Relaxed structures: Ba2AuGa3Ge4

One point defect at a time was put into Ba2AuGa3Ge4: Ga vacancy (4-fold site); Ga vacancy (5-fold site). The perfect cell has 30 atoms. Its lattice was held, and the atoms relaxed.

Ba2AuGa3Ge4 (P-4m2), relaxed in r2SCAN:
{"group": "P-4m2", "cell": {"a": 4.724, "c": 10.24}, "sites": [["Au", "1a", 0, 0, 0], ["Ba", "2g", 0, 0.5, 0.7516], ["Ga", "1b", 0.5, 0.5, 0], ["Ga", "2g", 0, 0.5, 0.3786], ["Ge", "1c", 0.5, 0.5, 0.5], ["Ge", "1d", 0, 0, 0.5], ["Ge", "2g", 0, 0.5, 0.1266]]}

Ba2AuGa3Ge4 (P-4m2), relaxed in PBEsol:
{"group": "P-4m2", "cell": {"a": 4.674, "c": 10.151}, "sites": [["Au", "1a", 0, 0, 0], ["Ba", "2g", 0, 0.5, 0.7512], ["Ga", "1b", 0.5, 0.5, 0], ["Ga", "2g", 0, 0.5, 0.378], ["Ge", "1c", 0.5, 0.5, 0.5], ["Ge", "1d", 0, 0, 0.5], ["Ge", "2g", 0, 0.5, 0.126]]}

A neutral Ga vacancy (4-fold site) in Ba2AuGa3Ge4 (P-4m2), 30-atom cell, relaxed in r2SCAN:
{"group": "C222", "cell": {"a": 6.68, "b": 20.04, "c": 10.24}, "sites": [["Au", "2a", 0, 0, 0], ["Au", "4g", 0, 0.3377, 0], ["Ba", "4k", 0.25, 0.25, 0.749], ["Ba", "8l", 0.2413, 0.419, 0.24], ["Ga", "4g", 0, 0.1719, 0], ["Ga", "4k", 0.25, 0.25, 0.3775], ["Ga", "8l", 0.2435, 0.0849, 0.6253], ["Ge", "2c", 0, 0.5, 0.5], ["Ge", "2d", 0, 0, 0.5], ["Ge", "4h", 0, 0.1669, 0.5], ["Ge", "4h", 0, 0.3348, 0.5], ["Ge", "4k", 0.25, 0.25, 0.1269], ["Ge", "8l", 0.2312, 0.0887, 0.8784]]}

A neutral Ga vacancy (4-fold site) in Ba2AuGa3Ge4 (P-4m2), 30-atom cell, relaxed in PBEsol:
{"group": "C222", "cell": {"a": 6.61, "b": 19.829, "c": 10.151}, "sites": [["Au", "2a", 0, 0, 0], ["Au", "4g", 0, 0.3356, 0], ["Ba", "4k", 0.25, 0.25, 0.7488], ["Ba", "8l", 0.2438, 0.4182, 0.2416], ["Ga", "4g", 0, 0.1709, 0], ["Ga", "4k", 0.25, 0.25, 0.3781], ["Ga", "8l", 0.2455, 0.0843, 0.6269], ["Ge", "2c", 0, 0.5, 0.5], ["Ge", "2d", 0, 0, 0.5], ["Ge", "4h", 0, 0.1663, 0.5], ["Ge", "4h", 0, 0.3349, 0.5], ["Ge", "4k", 0.25, 0.25, 0.1272], ["Ge", "8l", 0.237, 0.0873, 0.8802]]}

A neutral Ga vacancy (5-fold site) in Ba2AuGa3Ge4 (P-4m2), 30-atom cell, relaxed in r2SCAN:
29
Lattice="4.7236 4.7236 0 0 0 10.2399 4.7236 -9.4471 0" pbc="T T T"
Ga 2.273 -2.37 0.028
Au 4.734 0.05 0.016
Ga 2.45 2.37 0.028
Au 4.713 4.673 0.016
Ge 2.376 -4.725 1.288
Ge 7.071 -4.722 1.288
Ge 2.362 0 1.275
Ba 4.725 -7.078 2.505
Ba 4.722 -2.369 2.505
Ba 4.724 2.362 2.605
Ga 2.362 0 3.832
Ga 7.131 -4.764 3.867
Ga 7.039 0.04 3.867
Ge 4.724 -4.724 5.103
Ge 7.085 -2.362 5.1
Ge 2.381 -2.308 5.146
Ge 2.342 2.308 5.146
Ge 0.055 0.008 5.16
Ge 4.669 -0.008 5.16
Ga 4.702 -7.079 6.37
Ga 4.745 -2.368 6.37
Ba 7.129 -4.772 7.68
Ba 2.362 0 7.724
Ba 7.041 0.049 7.68
Ge 4.724 2.362 8.877
Ge 4.74 -7.101 8.97
Ge 4.707 -2.346 8.97
Au 4.724 -4.724 10.186
Ga 7.085 -2.362 10.224

A neutral Ga vacancy (5-fold site) in Ba2AuGa3Ge4 (P-4m2), 30-atom cell, relaxed in PBEsol:
29
Lattice="4.6739 4.6739 0 0 0 10.1513 4.6737 -9.3476 0" pbc="T T T"
Ga 7.011 -2.337 0.001
Ge 2.337 0 1.229
Ge 2.354 -4.678 1.282
Ge 6.993 -4.669 1.282
Ba 4.698 -7.029 2.53
Ba 4.65 -2.318 2.53
Ba 4.674 2.337 2.5
Ga 7.056 -4.713 3.845
Ga 2.337 0 3.778
Ga 6.965 0.04 3.845
Ge 4.674 -4.674 5.067
Ge 2.179 -2.274 5.143
Ge 7.011 -2.337 5.069
Ge 2.494 2.274 5.143
Ge 4.609 0.16 5.155
Ge 4.739 4.514 5.155
Ga 4.705 -7.05 6.29
Ga 4.643 -2.298 6.29
Ba 7.022 -4.684 7.618
Ba 6.999 0.01 7.618
Ba 2.337 0 7.684
Ge 4.674 2.337 8.703
Ge 4.698 -7.021 8.886
Ge 4.65 -2.326 8.886
Au 4.674 -4.674 10.143
Ga 2.247 -2.36 10.147
Au 4.697 0.044 10.145
Ga 2.427 2.36 10.147
Au 4.651 4.63 10.145
